Ir3Li (P4/mmm)

This crystal was modelled from Ir3Zn (P4/mmm) by replacing Zn by Li.

Structure relaxed by r2SCAN in our DFT code. Relaxed separately: PBEsol (our DFT code).

Computing times, on virtual CPUs of a shared AMD EPYC server
Method | k-points | One run
r2SCAN (our DFT code) | 13×13×5 | 25 s on 1 CPU
PBEsol (our DFT code) | 13×13×5 | 18 s on 1 CPU
v2-sregTM (VASP) | 13×13×5 | not given
SCAN (GPAW) | 13×13×5 | not given
HSE06 (our DFT code) | 11×11×4 | 52 s on 2 CPUs
MN12-SX (VASP) | 12×12×4 | not given
One run is the wall time to compute the 4-atom cell from scratch, at fixed geometry with those k-points, plus any analysis of its bands, orbitals and charges, which differs between methods. MN12-SX (VASP) takes its exact exchange from every second k-point along each axis.

The plasma energy is the unscreened one, from the bands' slopes on the Fermi surface, which was sampled on a fine grid of its own, and not on the k-mesh. It is not the plasmon's energy, which is shifted by transitions between bands. Among metals that have been measured, Drude fits to optical data mostly come within 10% of such values for simple and noble metals. They are up to about 40% lower for transition metals and their compounds, and lower still for strongly correlated ones. The mean over directions is a root mean square. Spin-orbit coupling can matter with Ir: in tests on metals with 5d elements, it lowered the plasma energy by 5% typically and 17% at most. The resistivity is only the part that phonons cause in a perfect, ordered crystal, by the Boltzmann equation with harmonic phonons and no thermal expansion. In tests, half of 74 compounds measured 1.1 to 2 times r2SCAN's value, or 1.2 to 2.1 times PBEsol's, in part from their defects. A quarter measured more, carbides often several times as much, and a few about a third less than was computed. Spin-orbit coupling is left out, and can matter with Ir: in tests with Ta, W, Re, Ir and Pt, leaving it out put the resistivity 4 to 36% low. The mean over directions is the inverse of the mean conductivity, and is near a polycrystal's value.

Formation energy (eV/atom): r2SCAN gives 0.038, PBEsol gives 0.065
Volume per atom (Å³): r2SCAN gives 13.78, PBEsol gives 13.50
Resistivity from phonons at 300 K (mean over directions), in μΩ cm: r2SCAN gives 10.8, PBEsol gives 9.6
Drude plasma energy (mean over directions), in eV: r2SCAN gives 6.52, PBEsol gives 6.50

It has no band gap in r2SCAN, and the states at the Fermi level are mainly Ir d. It has none in HSE06 or MN12-SX either.

At 0 K, r2SCAN finds no imaginary vibration in a supercell of 200 atoms, though the machine-learned potential SevenNet-l3i5 finds it unstable, with imaginary vibration in a supercell of 64 atoms (down to 45i cm⁻¹). In r2SCAN it is unstable against its elements.

The crystal is tetragonal (P4/mmm). Its primitive cell in extended XYZ format, in Å:
4
Lattice="2.7044 0 0 0 2.7044 0 0 0 7.5342" pbc="T T T"
Li 0 0 3.767
Ir 0 0 0
Ir 1.352 1.352 1.869
Ir 1.352 1.352 5.665